Relaxed structures: VRu4Si3

In VRu4Si3, a fraction x of the Ru atoms was replaced by Ni. Every composition used one cell of 16 atoms with 8 of these sites, and the atoms and the lattice relaxed.

VRu4Si3 (P4/mmm), spin-polarized, relaxed in PBEsol (VASP):
{"group": "P4/mmm", "cell": {"a": 4.127, "c": 5.868}, "sites": [["Ru", "4i", 0, 0.5, 0.2561], ["Si", "1b", 0, 0, 0.5], ["Si", "1c", 0.5, 0.5, 0], ["Si", "1d", 0.5, 0.5, 0.5], ["V", "1a", 0, 0, 0]]}

VNi2Ru2Si3 (P-4m2), relaxed in PBEsol (VASP):
{"group": "P-4m2", "cell": {"a": 3.823, "c": 6.581}, "sites": [["Ni", "2g", 0, 0.5, 0.7017], ["Ru", "2g", 0, 0.5, 0.241], ["Si", "1b", 0.5, 0.5, 0], ["Si", "1c", 0.5, 0.5, 0.5], ["Si", "1d", 0, 0, 0.5], ["V", "1a", 0, 0, 0]]}

VNi4Si3 (P4/mmm), relaxed in PBEsol (VASP):
{"group": "P4/mmm", "cell": {"a": 3.773, "c": 6.23}, "sites": [["Ni", "4i", 0, 0.5, 0.2743], ["Si", "1b", 0, 0, 0.5], ["Si", "1c", 0.5, 0.5, 0], ["Si", "1d", 0.5, 0.5, 0.5], ["V", "1a", 0, 0, 0]]}
